Relaxed structures: Sc3PdNi2

In Sc3PdNi2, every Sc atom was replaced by La, Lu or Hf. Each began in the structure of Sc3PdNi2, and the atoms and the lattice relaxed within its symmetry.

Sc3PdNi2 (P4/mmm), relaxed in PBEsol (our DFT code):
{"group": "P4/mmm", "cell": {"a": 3.158, "c": 9.597}, "sites": [["Ni", "2h", 0.5, 0.5, 0.1629], ["Pd", "1d", 0.5, 0.5, 0.5], ["Sc", "1a", 0, 0, 0], ["Sc", "2g", 0, 0, 0.3213]]}

Sc3PdNi2 (P4/mmm), relaxed in vdW-DF3-opt1 (Quantum ESPRESSO):
{"group": "P4/mmm", "cell": {"a": 3.158, "c": 9.594}, "sites": [["Ni", "2h", 0.5, 0.5, 0.1627], ["Pd", "1d", 0.5, 0.5, 0.5], ["Sc", "1a", 0, 0, 0], ["Sc", "2g", 0, 0, 0.3208]]}

Sc3PdNi2 (P4/mmm), relaxed in r2SCAN+rVV10 (our DFT code):
{"group": "P4/mmm", "cell": {"a": 3.173, "c": 9.637}, "sites": [["Ni", "2h", 0.5, 0.5, 0.1627], ["Pd", "1d", 0.5, 0.5, 0.5], ["Sc", "1a", 0, 0, 0], ["Sc", "2g", 0, 0, 0.3212]]}

Sc3PdNi2 (P4/mmm), relaxed in HSE06 (our DFT code):
{"group": "P4/mmm", "cell": {"a": 3.191, "c": 9.694}, "sites": [["Ni", "2h", 0.5, 0.5, 0.1626], ["Pd", "1d", 0.5, 0.5, 0.5], ["Sc", "1a", 0, 0, 0], ["Sc", "2g", 0, 0, 0.321]]}

La3PdNi2 (P4/mmm), unstable to distortion according to a learned potential, relaxed in PBEsol (our DFT code):
{"group": "P4/mmm", "cell": {"a": 3.514, "c": 10.627}, "sites": [["La", "1a", 0, 0, 0], ["La", "2g", 0, 0, 0.3234], ["Ni", "2h", 0.5, 0.5, 0.1624], ["Pd", "1d", 0.5, 0.5, 0.5]]}

La3PdNi2 (P4/mmm), unstable to distortion according to a learned potential, relaxed in r2SCAN+rVV10 (our DFT code):
{"group": "P4/mmm", "cell": {"a": 3.546, "c": 10.731}, "sites": [["La", "1a", 0, 0, 0], ["La", "2g", 0, 0, 0.3235], ["Ni", "2h", 0.5, 0.5, 0.163], ["Pd", "1d", 0.5, 0.5, 0.5]]}

Lu3PdNi2 (P4/mmm), relaxed in PBEsol (our DFT code):
{"group": "P4/mmm", "cell": {"a": 3.288, "c": 9.953}, "sites": [["Lu", "1a", 0, 0, 0], ["Lu", "2g", 0, 0, 0.323], ["Ni", "2h", 0.5, 0.5, 0.1634], ["Pd", "1d", 0.5, 0.5, 0.5]]}

Lu3PdNi2 (P4/mmm), relaxed in r2SCAN+rVV10 (our DFT code):
{"group": "P4/mmm", "cell": {"a": 3.297, "c": 9.979}, "sites": [["Lu", "1a", 0, 0, 0], ["Lu", "2g", 0, 0, 0.3228], ["Ni", "2h", 0.5, 0.5, 0.1633], ["Pd", "1d", 0.5, 0.5, 0.5]]}

Hf3PdNi2 (P4/mmm), unstable to distortion according to a learned potential, relaxed in PBEsol (our DFT code):
{"group": "P4/mmm", "cell": {"a": 3.16, "c": 9.75}, "sites": [["Hf", "1a", 0, 0, 0], ["Hf", "2g", 0, 0, 0.3201], ["Ni", "2h", 0.5, 0.5, 0.159], ["Pd", "1d", 0.5, 0.5, 0.5]]}

Hf3PdNi2 (P4/mmm), unstable to distortion according to a learned potential, relaxed in vdW-DF3-opt1 (Quantum ESPRESSO):
{"group": "P4/mmm", "cell": {"a": 3.155, "c": 9.756}, "sites": [["Hf", "1a", 0, 0, 0], ["Hf", "2g", 0, 0, 0.3195], ["Ni", "2h", 0.5, 0.5, 0.1589], ["Pd", "1d", 0.5, 0.5, 0.5]]}

Hf3PdNi2 (P4/mmm), unstable to distortion according to a learned potential, relaxed in r2SCAN+rVV10 (our DFT code):
{"group": "P4/mmm", "cell": {"a": 3.176, "c": 9.744}, "sites": [["Hf", "1a", 0, 0, 0], ["Hf", "2g", 0, 0, 0.3201], ["Ni", "2h", 0.5, 0.5, 0.1588], ["Pd", "1d", 0.5, 0.5, 0.5]]}

Hf3PdNi2 (P4/mmm), unstable to distortion according to a learned potential, relaxed in HSE06 (our DFT code):
{"group": "P4/mmm", "cell": {"a": 3.18, "c": 9.919}, "sites": [["Hf", "1a", 0, 0, 0], ["Hf", "2g", 0, 0, 0.3216], ["Ni", "2h", 0.5, 0.5, 0.1588], ["Pd", "1d", 0.5, 0.5, 0.5]]}

Lu3PdNi2 (P4/mmm), held on the lattice of Sc3PdNi2, relaxed in r2SCAN (our DFT code):
{"group": "P4/mmm", "cell": {"a": 3.185, "c": 9.669}, "sites": [["Lu", "1a", 0, 0, 0], ["Lu", "2g", 0, 0, 0.3216], ["Ni", "2h", 0.5, 0.5, 0.1621], ["Pd", "1d", 0.5, 0.5, 0.5]]}

Lu3PdNi2 (P4/mmm), held on the lattice of Sc3PdNi2, relaxed in PBEsol (our DFT code):
{"group": "P4/mmm", "cell": {"a": 3.158, "c": 9.598}, "sites": [["Lu", "1a", 0, 0, 0], ["Lu", "2g", 0, 0, 0.3216], ["Ni", "2h", 0.5, 0.5, 0.1622], ["Pd", "1d", 0.5, 0.5, 0.5]]}

Lu3PdNi2 (P4/mmm), held on the lattice of Sc3PdNi2, relaxed in r2SCAN+rVV10 (our DFT code):
{"group": "P4/mmm", "cell": {"a": 3.172, "c": 9.639}, "sites": [["Lu", "1a", 0, 0, 0], ["Lu", "2g", 0, 0, 0.3215], ["Ni", "2h", 0.5, 0.5, 0.1621], ["Pd", "1d", 0.5, 0.5, 0.5]]}
